Relaxed structures: HgSnSe

In HgSnSe, every Sn atom was replaced by Si or Pb. Each began in the structure of HgSnSe, and the atoms and the lattice relaxed within its symmetry.

HgSnSe (P3m1), relaxed in r2SCAN (VASP):
{"group": "P3m1", "cell": {"a": 4.263, "c": 5.553}, "sites": [["Hg", "1b", "1/3", "2/3", 0.0038], ["Se", "1a", 0, 0, 0.6062], ["Sn", "1c", "2/3", "1/3", 0.3569]]}

HgSnSe (P3m1), relaxed in OFR2 (VASP):
{"group": "P3m1", "cell": {"a": 4.192, "c": 5.339}, "sites": [["Hg", "1b", "1/3", "2/3", 0.9965], ["Se", "1a", 0, 0, 0.6216], ["Sn", "1c", "2/3", "1/3", 0.3489]]}

HgSnSe (P3m1), relaxed in LDA (SIESTA):
{"group": "P3m1", "cell": {"a": 4.022, "c": 5.272}, "sites": [["Hg", "1b", "1/3", "2/3", 0.9827], ["Se", "1a", 0, 0, 0.6562], ["Sn", "1c", "2/3", "1/3", 0.3281]]}

HgSiSe (P3m1), unstable to distortion according to a learned potential, relaxed in OFR2 (VASP):
{"group": "P3m1", "cell": {"a": 3.703, "c": 5.604}, "sites": [["Hg", "1b", "1/3", "2/3", 0.0184], ["Se", "1a", 0, 0, 0.5974], ["Si", "1c", "2/3", "1/3", 0.3512]]}

HgSiSe (P3m1), unstable to distortion according to a learned potential, relaxed in LDA (SIESTA):
{"group": "P3m1", "cell": {"a": 3.694, "c": 5.206}, "sites": [["Hg", "1b", "1/3", "2/3", 0.0151], ["Se", "1a", 0, 0, 0.6172], ["Si", "1c", "2/3", "1/3", 0.3347]]}

HgPbSe (P3m1), relaxed in r2SCAN (VASP):
{"group": "P3m1", "cell": {"a": 4.343, "c": 5.718}, "sites": [["Hg", "1b", "1/3", "2/3", 0.9849], ["Pb", "1c", "2/3", "1/3", 0.3635], ["Se", "1a", 0, 0, 0.6185]]}

HgPbSe (P3m1), relaxed in OFR2 (VASP):
{"group": "P3m1", "cell": {"a": 4.316, "c": 5.417}, "sites": [["Hg", "1b", "1/3", "2/3", 0.9813], ["Pb", "1c", "2/3", "1/3", 0.3562], ["Se", "1a", 0, 0, 0.6295]]}

HgPbSe (P3m1), relaxed in LDA (SIESTA):
{"group": "P3m1", "cell": {"a": 4.153, "c": 5.238}, "sites": [["Hg", "1b", "1/3", "2/3", 0.9683], ["Pb", "1c", "2/3", "1/3", 0.3266], ["Se", "1a", 0, 0, 0.6721]]}

HgPbSe (P3m1), held on the lattice of HgSnSe, relaxed in PBEsol (VASP) (doubtful):
{"group": "P3m1", "cell": {"a": 4.16, "c": 5.285}, "sites": [["Hg", "1b", "1/3", "2/3", 0.9718], ["Pb", "1c", "2/3", "1/3", 0.3406], ["Se", "1a", 0, 0, 0.6547]]}

HgPbSe (P3m1), held on the lattice of HgSnSe, relaxed in OFR2 (VASP):
{"group": "P3m1", "cell": {"a": 4.167, "c": 5.359}, "sites": [["Hg", "1b", "1/3", "2/3", 0.9759], ["Pb", "1c", "2/3", "1/3", 0.3445], ["Se", "1a", 0, 0, 0.6465]]}

HgPbSe (P3m1), held on the lattice of HgSnSe, relaxed in LDA (SIESTA):
{"group": "P3m1", "cell": {"a": 4.05, "c": 5.224}, "sites": [["Hg", "1b", "1/3", "2/3", 0.969], ["Pb", "1c", "2/3", "1/3", 0.3237], ["Se", "1a", 0, 0, 0.6743]]}
